Relaxed structures: Mn3CuAs2

A uniaxial stress strained Mn3CuAs2 along [110]. Positive strain is tensile. The atoms and the rest of the lattice relaxed, so that the only stress is the imposed one.

Mn3CuAs2 (P4mm), +1.2% uniaxial strain along [110], spin-polarized, relaxed in PBEsol (VASP):
{"group": "Cmm2", "cell": {"a": 5.159, "b": 5.237, "c": 5.931}, "sites": [["As", "2a", 0, 0, 0.2663], ["As", "2b", 0, 0.5, 0.7371], ["Cu", "2a", 0, 0, 0.6707], ["Mn", "2b", 0, 0.5, 0.3265], ["Mn", "4c", 0.25, 0.25, 0.9997]]}

Mn3CuAs2 (P4mm), +2.4% uniaxial strain along [110], spin-polarized, relaxed in PBEsol (VASP):
{"group": "Cmm2", "cell": {"a": 5.144, "b": 5.299, "c": 5.913}, "sites": [["As", "2a", 0, 0, 0.2657], ["As", "2b", 0, 0.5, 0.7379], ["Cu", "2a", 0, 0, 0.6712], ["Mn", "2b", 0, 0.5, 0.3258], ["Mn", "4c", 0.25, 0.25, 0.9997]]}

Mn3CuAs2 (P4mm), +3.6% uniaxial strain along [110], spin-polarized, relaxed in PBEsol (VASP):
{"group": "Cmm2", "cell": {"a": 5.129, "b": 5.361, "c": 5.893}, "sites": [["As", "2a", 0, 0, 0.2648], ["As", "2b", 0, 0.5, 0.7388], ["Cu", "2a", 0, 0, 0.6718], ["Mn", "2b", 0, 0.5, 0.3251], ["Mn", "4c", 0.25, 0.25, 0.9997]]}

Mn3CuAs2 (P4mm), +3.6% uniaxial strain along [110], other dimensions held, spin-polarized, relaxed in PBEsol (VASP):
{"group": "Cmm2", "cell": {"a": 5.175, "b": 5.361, "c": 5.95}, "sites": [["As", "2a", 0, 0, 0.2642], ["As", "2b", 0, 0.5, 0.7396], ["Cu", "2a", 0, 0, 0.6717], ["Mn", "2b", 0, 0.5, 0.3253], ["Mn", "4c", 0.25, 0.25, 0.9996]]}
